Relaxed structures: CaCuBi

In CaCuBi, one Bi atom in 8 was replaced by Sn, Sb or Te. All runs used one cell of 24 atoms, in which the atoms and the lattice relaxed.

Sn substituting for Bi in CaCuBi (P63mc), 1 in 8, relaxed in PBEsol:
24
Lattice="-4.5752 0.0013 -7.5535 4.5752 0.0013 -7.5535 4.5752 -7.9193 0.0014" pbc="T T T"
Ca 0 -0.003 -15.091
Ca 4.575 -7.867 -11.317
Ca 2.342 -3.975 -11.306
Cu 0 -2.64 -9.999
Cu 2.356 -6.555 -9.846
Cu 6.795 -6.555 -9.846
Cu 4.575 -2.716 -9.8
Bi 0 -5.288 -9.287
Bi -2.293 -1.311 -9.286
Bi 2.293 -1.311 -9.286
Sn 4.575 -5.281 -9.235
Ca 4.575 -7.916 -7.584
Ca 2.293 -3.959 -7.58
Cu 4.575 -5.278 -6.384
Cu 0 -5.288 -6.185
Cu -2.298 -1.317 -6.164
Cu 2.298 -1.317 -6.164
Bi 2.31 -6.59 -5.511
Bi 6.841 -6.59 -5.511
Bi 4.575 -2.662 -5.466
Bi 0 -2.634 -5.535
Ca 2.233 -3.977 -3.752
Ca 0 -0.009 -3.759
Ca 2.282 -3.96 -0.027

Sn substituting for Bi in CaCuBi (P63mc), 1 in 8, relaxed in r2SCAN (doubtful: it relaxed to a cell whose proportions differ from the given one's by over 8%):
24
Lattice="-4.5414 0.0021 -8.1925 4.5414 0.0021 -8.1925 4.5414 -7.8622 0.0024" pbc="T T T"
Ca 4.541 -7.779 -12.346
Ca 2.328 -3.979 -12.297
Cu 0 -2.622 -10.611
Cu 2.35 -6.502 -10.427
Cu 6.733 -6.502 -10.427
Cu 4.541 -2.705 -10.418
Bi 0 -5.268 -10.253
Bi -2.294 -1.291 -10.291
Bi 2.294 -1.291 -10.291
Sn 4.541 -5.237 -10.015
Ca -2.185 -3.858 -8.284
Ca 2.185 -3.858 -8.284
Ca 0 -0.114 -8.299
Ca 4.541 -0.024 -8.196
Cu 4.541 -5.235 -7.207
Cu 0 -5.273 -6.375
Cu -2.31 -1.297 -6.324
Cu 2.31 -1.297 -6.324
Bi 2.328 -6.514 -6.166
Bi 6.755 -6.514 -6.166
Bi 4.541 -2.706 -6.074
Bi 0 -2.618 -6.124
Ca 4.541 -7.832 -4.168
Ca 2.213 -3.981 -4.104

Sb substituting for Bi in CaCuBi (P63mc), 1 in 8, relaxed in PBEsol:
24
Lattice="-4.5632 -0.0006 -7.609 4.5632 -0.0006 -7.609 4.5632 -7.9033 -0.0007" pbc="T T T"
Ca 4.563 -7.886 -11.399
Ca 2.311 -3.954 -11.429
Cu 2.322 -6.562 -9.952
Cu 6.804 -6.562 -9.952
Cu 4.563 -2.683 -9.96
Cu 0 -2.636 -10.049
Sb 4.563 -5.267 -9.447
Bi 0 -5.256 -9.342
Bi -2.273 -1.326 -9.332
Bi 2.273 -1.326 -9.332
Ca 4.563 -7.815 -7.622
Ca 2.355 -4 -7.624
Ca 6.771 -4 -7.624
Cu 0 -5.251 -6.269
Cu -2.269 -1.329 -6.276
Cu 2.269 -1.329 -6.276
Cu 4.563 -5.267 -5.966
Bi 0 -2.628 -5.588
Bi 2.265 -6.604 -5.546
Bi 6.861 -6.604 -5.546
Bi 4.563 -2.608 -5.528
Ca 2.252 -3.953 -3.82
Ca 0 -0.016 -3.793
Ca 4.563 -7.898 -0.012

Te substituting for Bi in CaCuBi (P63mc), 1 in 8, relaxed in PBEsol:
24
Lattice="-4.5847 0.0018 -7.5743 4.5847 0.0018 -7.5743 4.5847 -7.9384 0.0018" pbc="T T T"
Ca 2.252 -3.901 -11.38
Ca 0 -0.091 -11.357
Cu 2.285 -6.617 -10.022
Cu 6.885 -6.617 -10.022
Cu 4.585 -2.634 -10.011
Cu 0 -2.642 -9.73
Te 4.585 -5.296 -9.548
Bi 0 -5.291 -9.304
Bi -2.289 -1.315 -9.272
Bi 2.289 -1.315 -9.272
Ca 0 -7.924 -7.577
Ca 4.585 -7.796 -7.555
Ca 2.396 -4.043 -7.586
Ca 6.774 -4.043 -7.586
Cu 0 -5.263 -6.256
Cu -2.261 -1.33 -6.239
Cu 2.261 -1.33 -6.239
Cu 4.585 -5.303 -5.655
Bi 0 -2.653 -5.565
Bi 4.585 -2.626 -5.628
Bi 2.255 -6.625 -5.506
Bi 6.915 -6.625 -5.506
Ca 2.333 -3.903 -3.806
Ca 0 -0.035 -3.8
